Relaxed structures: Zn3STe2

The S and Te atoms of Zn3STe2 were arranged in different patterns on the sites that they share. All patterns used one cell of 12 atoms with 6 of these sites, and the atoms and the lattice relaxed.

Zn3STe2 (I212121), relaxed in PBEsol (VASP):
{"group": "I2_12_12_1", "cell": {"a": 4.069, "b": 7.149, "c": 18.538}, "sites": [["S", "4c", 0, 0.25, 0.5801], ["Te", "4a", 0.2288, 0, 0.25], ["Te", "4c", 0, 0.25, 0.0802], ["Zn", "4b", 0.25, 0.0282, 0.5], ["Zn", "4c", 0, 0.25, 0.3461], ["Zn", "4c", 0, 0.25, 0.8321]]}

Zn3STe2 (I212121), relaxed in r2SCAN (VASP):
{"group": "I2_12_12_1", "cell": {"a": 4.102, "b": 7.195, "c": 18.79}, "sites": [["S", "4c", 0, 0.25, 0.5799], ["Te", "4a", 0.2356, 0, 0.25], ["Te", "4c", 0, 0.25, 0.0806], ["Zn", "4b", 0.25, 0.0278, 0.5], ["Zn", "4c", 0, 0.25, 0.3452], ["Zn", "4c", 0, 0.25, 0.8326]]}

Zn3STe2 (P1), relaxed in HSE06 (VASP):
12
Lattice="-2.1316 -3.596 -0.0102 -6.0656 3.7268 0.0136 4.1025 -0.0937 -9.3779" pbc="T T T"
Zn -2.857 1.897 -9.322
Zn 0.886 1.689 -9.206
Te 1.028 -1.941 -7.764
S -1.024 1.879 -7.773
Zn -2.045 0.19 -6.367
Zn 2.14 -0.195 -6.115
Te -1.117 -1.773 -4.757
S -3.001 1.815 -4.727
Zn -4.937 1.881 -3.274
Zn -3.283 -1.758 -3.182
Te -6.089 0.087 -1.592
Te -2.133 0.019 -1.534

Zn3STe2 (P1), relaxed in r2SCAN (VASP):
12
Lattice="-2.1255 -3.5837 -0.0099 -6.0506 3.7153 0.0166 4.0957 -0.0955 -9.3663" pbc="T T T"
Zn -2.855 1.887 -9.304
Zn 0.883 1.679 -9.194
Te 1.027 -1.935 -7.751
S -1.021 1.865 -7.764
Zn -2.045 0.193 -6.357
Zn 2.146 -0.2 -6.105
Te -1.111 -1.77 -4.754
S -2.988 1.811 -4.714
Zn -4.927 1.884 -3.269
Zn -3.263 -1.754 -3.181
Te -6.074 0.089 -1.584
Te -2.122 0.021 -1.534
